Tetragonal Nb7Ru from first principles

The starting structure is a calculated one from the Alexandria database (agm005548093).

We optimised the atoms and lattice with plane-wave r2SCAN in our DFT code, keeping the symmetry. We then ran the hybrid HSE06 (our DFT code) on the result. For comparison we relaxed it with PBEsol (our DFT code) and the machine-learned potential PET-OMat-S.

Computing times, on virtual CPUs of a shared AMD EPYC server
Method | k-points | One run
r2SCAN (our DFT code) | 8×8×8 | 38 s on 1 CPU
r2SCAN (VASP) | 8×8×8 | not given
PBEsol (our DFT code) | 8×8×8 | 30 s on 1 CPU
HSE06 (our DFT code) | 8×8×8 | 40 s on 12 CPUs
HSE12s (our DFT code) | 8×8×8 | 46 s on 12 CPUs
PET-OMat-S | n/a | under 1 s on 1 CPU
One run is the wall time to compute the 8-atom cell from scratch, at fixed geometry with those k-points, plus any analysis of its bands, orbitals and charges, which differs between methods.

HSE06 tends to make a metal's bands too wide and its moments too large, so a GGA is often nearer to measurement. The density of states is a broadened average over interpolated bands, and can be 20% or more from the value at the Fermi level itself.

{"space_group": "I4/mmm (No. 139)", "abc_angstrom": [4.603, 4.603, 13.078], "angles": [90, 90, 90], "sites": [["Nb", "2a", 0, 0, 0], ["Nb", "4e", 0, 0, 0.2472], ["Nb", "8g", 0, 0.5, 0.1222], ["Ru", "2b", 0, 0, 0.5]]}

At 0 K, PBEsol finds no imaginary vibration at the zone centre.

Property | Method and value
Formation energy (eV/atom) | r2SCAN gives −0.147, PBEsol gives −0.130, PET-OMat-S gives −0.114
Volume per atom (Å³) | r2SCAN gives 17.32, PBEsol gives 16.88, PET-OMat-S gives 17.66
Bulk modulus (GPa) | PBEsol gives 203, PET-OMat-S gives 189
Density of states at E_F (states/eV per atom) | r2SCAN gives 0.80, HSE06 gives 0.70, PBEsol gives 0.78
Shear modulus (GPa) | PBEsol gives 70, PET-OMat-S gives 39
Debye temperature from elasticity (K) | PBEsol gives 359, PET-OMat-S gives 272
Highest phonon at Γ (cm⁻¹) | PBEsol gives 247, PET-OMat-S gives 237

It has no band gap in r2SCAN, and the states at the Fermi level are mainly Nb d. It has none in HSE06 or HSE12s either.